Relaxed structures: YTiNO2

In YTiNO2, a fraction x of the Ti atoms was replaced by Hf. Every composition used one cell of 10 atoms with 2 of these sites, and the atoms and the lattice relaxed.

YTiNO2 (I212121), relaxed in optB88-vdW+U (VASP):
{"group": "I2_12_12_1", "cell": {"a": 5.51, "b": 5.549, "c": 7.769}, "sites": [["N", "4c", 0, 0.25, 0.5616], ["O", "4a", 0.1347, 0, 0.25], ["O", "4c", 0, 0.25, 0.9349], ["Ti", "4b", 0.25, 0.0169, 0.5], ["Y", "4a", 0.2243, 0.5, 0.75]]}

YTiNO2 (I212121), relaxed in mBEEF (VASP):
{"group": "I2_12_12_1", "cell": {"a": 5.44, "b": 5.5, "c": 7.689}, "sites": [["N", "4c", 0, 0.25, 0.5569], ["O", "4a", 0.1379, 0, 0.25], ["O", "4c", 0, 0.25, 0.9349], ["Ti", "4b", 0.25, 0.0199, 0.5], ["Y", "4a", 0.2253, 0.5, 0.75]]}

YTiNO2 (I212121), relaxed in r2SCANh+SOC (our DFT code):
{"group": "I2_12_12_1", "cell": {"a": 5.447, "b": 5.474, "c": 7.641}, "sites": [["N", "4c", 0, 0.25, 0.9446], ["O", "4a", 0.1415, 0.5, 0.25], ["O", "4c", 0, 0.25, 0.5638], ["Ti", "4b", 0.25, 0.4802, 0], ["Y", "4a", 0.2277, 0, 0.75]]}

YTiNO2 (I212121), relaxed in WC (SIESTA):
{"group": "I2_12_12_1", "cell": {"a": 5.458, "b": 5.466, "c": 7.622}, "sites": [["N", "4c", 0, 0.25, 0.9434], ["O", "4a", 0.1407, 0.5, 0.25], ["O", "4c", 0, 0.25, 0.5644], ["Ti", "4b", 0.25, 0.4813, 0], ["Y", "4a", 0.2279, 0, 0.75]]}

Y2HfTiN2O4 (C2), relaxed in PBEsol (our DFT code):
{"group": "C2", "cell": {"a": 9.509, "b": 5.606, "c": 5.54, "beta": 124.88}, "sites": [["Hf", "2b", 0, 0.0079, 0.5], ["N", "4c", 0.0677, 0.2533, 0.83], ["O", "4c", 0.0705, 0.7452, 0.8195], ["O", "4c", 0.243, 0.5261, 0.3671], ["Ti", "2a", 0, 0.4735, 0], ["Y", "4c", 0.2485, 0.9847, 0.2188]]}

Y2HfTiN2O4 (C2), relaxed in optB88-vdW+U (VASP):
{"group": "C2", "cell": {"a": 9.624, "b": 5.66, "c": 5.586, "beta": 124.71}, "sites": [["Hf", "2b", 0, 0.0108, 0.5], ["N", "4c", 0.0697, 0.2516, 0.8297], ["O", "4c", 0.0687, 0.7453, 0.8184], ["O", "4c", 0.2451, 0.5201, 0.3704], ["Ti", "2a", 0, 0.479, 0], ["Y", "4c", 0.2484, 0.9881, 0.2178]]}

Y2HfTiN2O4 (C2), relaxed in mBEEF (VASP):
{"group": "C2", "cell": {"a": 9.553, "b": 5.632, "c": 5.528, "beta": 124.63}, "sites": [["Hf", "2b", 0, 0.0091, 0.5], ["N", "4c", 0.0667, 0.2549, 0.8269], ["O", "4c", 0.0689, 0.7481, 0.8191], ["O", "4c", 0.2454, 0.5174, 0.3695], ["Ti", "2a", 0, 0.4728, 0], ["Y", "4c", 0.2488, 0.9887, 0.2183]]}

Y2HfTiN2O4 (C2), relaxed in r2SCAN+D3(BJ) (our DFT code):
{"group": "C2", "cell": {"a": 9.532, "b": 5.615, "c": 5.549, "beta": 124.87}, "sites": [["Hf", "2b", 0, 0.008, 0.5], ["N", "4c", 0.0669, 0.2539, 0.8287], ["O", "4c", 0.069, 0.7461, 0.8184], ["O", "4c", 0.2434, 0.5242, 0.3662], ["Ti", "2a", 0, 0.473, 0], ["Y", "4c", 0.2485, 0.9853, 0.2199]]}

Y2HfTiN2O4 (C2), relaxed in r2SCANh+SOC (our DFT code):
{"group": "C2", "cell": {"a": 9.543, "b": 5.622, "c": 5.549, "beta": 124.81}, "sites": [["Hf", "2b", 0, 0.008, 0.5], ["N", "4c", 0.0665, 0.2543, 0.8284], ["O", "4c", 0.069, 0.7465, 0.8185], ["O", "4c", 0.2434, 0.5236, 0.3658], ["Ti", "2a", 0, 0.4724, 0], ["Y", "4c", 0.2485, 0.9854, 0.2197]]}

Y2HfTiN2O4 (C2), relaxed in HSE06 (VASP):
{"group": "C2", "cell": {"a": 9.526, "b": 5.617, "c": 5.536, "beta": 124.79}, "sites": [["Hf", "2b", 0, 0.0079, 0.5], ["N", "4c", 0.0664, 0.2544, 0.8281], ["O", "4c", 0.0692, 0.7471, 0.8183], ["O", "4c", 0.244, 0.5229, 0.3665], ["Ti", "2a", 0, 0.4721, 0], ["Y", "4c", 0.2486, 0.9857, 0.2191]]}

Y2HfTiN2O4 (C2), relaxed in WC (SIESTA):
{"group": "C2", "cell": {"a": 9.522, "b": 5.608, "c": 5.555, "beta": 124.99}, "sites": [["Hf", "2b", 0, 0.0078, 0.5], ["N", "4c", 0.0674, 0.2531, 0.8291], ["O", "4c", 0.069, 0.7455, 0.8184], ["O", "4c", 0.2433, 0.5253, 0.3657], ["Ti", "2a", 0, 0.4738, 0], ["Y", "4c", 0.2485, 0.9852, 0.2204]]}

YHfNO2 (I212121), unstable to distortion according to a learned potential, relaxed in PBEsol (our DFT code):
{"group": "I2_12_12_1", "cell": {"a": 5.624, "b": 5.736, "c": 7.996}, "sites": [["Hf", "4b", 0.25, 0.0159, 0.5], ["N", "4c", 0, 0.25, 0.5793], ["O", "4a", 0.1139, 0, 0.25], ["O", "4c", 0, 0.25, 0.9283], ["Y", "4a", 0.2129, 0.5, 0.75]]}

YHfNO2 (I212121), unstable to distortion according to a learned potential, relaxed in optB88-vdW+U (VASP):
{"group": "I2_12_12_1", "cell": {"a": 5.658, "b": 5.769, "c": 8.043}, "sites": [["Hf", "4b", 0.25, 0.0158, 0.5], ["N", "4c", 0, 0.25, 0.5784], ["O", "4a", 0.1154, 0, 0.25], ["O", "4c", 0, 0.25, 0.93], ["Y", "4a", 0.214, 0.5, 0.75]]}

YHfNO2 (I212121), unstable to distortion according to a learned potential, relaxed in mBEEF (VASP):
{"group": "I2_12_12_1", "cell": {"a": 5.607, "b": 5.752, "c": 8.017}, "sites": [["Hf", "4b", 0.25, 0.0168, 0.5], ["N", "4c", 0, 0.25, 0.5769], ["O", "4a", 0.1155, 0, 0.25], ["O", "4c", 0, 0.25, 0.93], ["Y", "4a", 0.2134, 0.5, 0.75]]}

YHfNO2 (I212121), unstable to distortion according to a learned potential, relaxed in r2SCAN+D3(BJ) (our DFT code):
{"group": "I2_12_12_1", "cell": {"a": 5.634, "b": 5.745, "c": 8.014}, "sites": [["Hf", "4b", 0.25, 0.016, 0.5], ["N", "4c", 0, 0.25, 0.5784], ["O", "4a", 0.1152, 0, 0.25], ["O", "4c", 0, 0.25, 0.9298], ["Y", "4a", 0.214, 0.5, 0.75]]}
